Relaxed structures: CaLaPdAu

The outermost plane of Au on both faces of a (110) film of CaLaPdAu was replaced by Ni, Cu or Ag. The film has 16 atoms in its cell. They relaxed, at the in-plane lattice that an earlier step gave it.

A (110) film of CaLaPdAu, about 10 Å thick, relaxed in PBEsol:
16
Lattice="7.2058 0 0 0 5.0953 0 0 0 20.6423" pbc="T T F"
Ca 3.607 2.548 6.386
La 7.204 2.548 6.396
Au 1.77 0 6.745
Pd 5.428 0 6.91
Pd 1.744 2.548 8.71
Au 5.447 2.548 8.823
Ca 0.017 0 9.13
La 3.607 0 9.107
La 0.004 2.548 11.535
Ca 3.619 2.548 11.512
Au 1.844 0 11.82
Pd 5.347 0 11.932
Pd 1.825 2.548 13.733
Au 5.373 2.548 13.897
La 3.601 0 14.246
Ca 0.004 0 14.256

A (110) film of CaLaPdAu, about 10 Å thick, relaxed in r2SCAN:
16
Lattice="7.2058 0 0 0 5.0953 0 0 0 20.6423" pbc="T T F"
Ca 3.608 2.548 6.308
La 7.196 2.548 6.288
Au 1.793 0 6.648
Pd 5.407 0 6.821
Pd 1.729 2.548 8.666
Au 5.466 2.548 8.793
Ca 0.022 0 9.073
La 3.602 0 9.082
Ca 3.625 2.548 11.57
La 7.205 2.548 11.561
Au 1.863 0 11.849
Pd 5.332 0 11.976
Pd 1.804 2.548 13.821
Au 5.396 2.548 13.994
Ca 0.005 0 14.334
La 3.593 0 14.354

A (110) film of CaLaPdAu, about 10 Å thick, with Ni for the outermost Au, relaxed in PBEsol:
16
Lattice="7.2058 0 0 0 5.0953 0 0 0 20.869" pbc="T T F"
Ca 3.646 2.548 6.508
La 0.107 2.548 6.607
Pd 5.622 0 7.024
Ni 1.636 0 7.17
Pd 1.712 2.548 8.868
La 3.502 0 9.036
Au 5.436 2.548 8.959
Ca 7.163 0 9.39
Ca 3.56 2.548 11.479
La 7.104 2.548 11.833
Au 1.833 0 11.91
Pd 5.315 0 12.001
Ni 5.238 2.548 13.699
Pd 2.019 2.548 13.845
La 3.71 0 14.262
Ca 0.043 0 14.361

A (110) film of CaLaPdAu, about 10 Å thick, with Ni for the outermost Au, relaxed in r2SCAN:
16
Lattice="7.2058 0 0 0 5.0953 0 0 0 20.869" pbc="T T F"
Ca 3.651 2.548 6.424
La 0.11 2.548 6.511
Pd 5.605 0 6.931
Ni 1.675 0 7.098
Pd 1.689 2.548 8.825
Au 5.446 2.548 8.944
La 3.491 0 8.988
Ca 7.157 0 9.351
Ca 3.554 2.548 11.518
Au 1.844 0 11.925
La 7.094 2.548 11.881
Pd 5.292 0 12.044
Ni 5.278 2.548 13.771
Pd 2.002 2.548 13.938
Ca 0.048 0 14.445
La 3.713 0 14.358

A (110) film of CaLaPdAu, about 10 Å thick, with Cu for the outermost Au, relaxed in PBEsol:
16
Lattice="7.2058 0 0 0 5.0953 0 0 0 20.869" pbc="T T F"
La 0.011 2.548 6.522
Ca 3.635 2.548 6.508
Cu 1.638 0 7.024
Pd 5.55 0 7.017
Pd 1.729 2.548 8.742
Au 5.466 2.548 8.959
La 3.593 0 9.141
Ca 7.201 0 9.329
Ca 3.598 2.548 11.54
La 7.196 2.548 11.728
Au 1.863 0 11.91
Pd 5.332 0 12.127
Cu 5.241 2.548 13.845
Pd 1.947 2.548 13.852
La 3.614 0 14.347
Ca 0.032 0 14.361

A (110) film of CaLaPdAu, about 10 Å thick, with Cu for the outermost Au, relaxed in r2SCAN:
16
Lattice="7.2058 0 0 0 5.0953 0 0 0 20.869" pbc="T T F"
La 0.011 2.548 6.42
Ca 3.636 2.548 6.423
Cu 1.666 0 6.935
Pd 5.526 0 6.932
Pd 1.719 2.548 8.677
Au 5.475 2.548 8.936
La 3.584 0 9.107
Ca 0.001 0 9.278
Ca 3.604 2.548 11.591
La 7.187 2.548 11.762
Au 1.872 0 11.933
Pd 5.322 0 12.192
Pd 1.923 2.548 13.937
Cu 5.269 2.548 13.934
Ca 0.033 0 14.446
La 3.614 0 14.449

A (110) film of CaLaPdAu, about 10 Å thick, with Ag for the outermost Au, relaxed in PBEsol:
16
Lattice="7.2058 0 0 0 5.0953 0 0 0 20.869" pbc="T T F"
Ca 3.636 2.548 6.488
La 7.155 2.548 6.491
Ag 1.812 0 6.822
Pd 5.407 0 7.009
Pd 1.739 2.548 8.732
Au 5.441 2.548 8.941
Ca 0.013 0 9.231
La 3.62 0 9.254
La 0.017 2.548 11.615
Ca 3.616 2.548 11.638
Au 1.838 0 11.928
Pd 5.342 0 12.137
Pd 1.804 2.548 13.86
Ag 5.414 2.548 14.048
Ca 0.033 0 14.381
La 3.552 0 14.378

A (110) film of CaLaPdAu, about 10 Å thick, with Ag for the outermost Au, relaxed in r2SCAN:
16
Lattice="7.2058 0 0 0 5.0953 0 0 0 20.869" pbc="T T F"
Ca 3.641 2.548 6.406
La 7.148 2.548 6.378
Ag 1.834 0 6.719
Pd 5.389 0 6.921
Pd 1.721 2.548 8.668
Au 5.46 2.548 8.913
Ca 0.018 0 9.174
La 3.613 0 9.226
La 0.01 2.548 11.644
Ca 3.621 2.548 11.695
Au 1.857 0 11.956
Pd 5.324 0 12.201
Pd 1.786 2.548 13.948
Ag 5.436 2.548 14.151
Ca 0.038 0 14.463
La 3.545 0 14.491
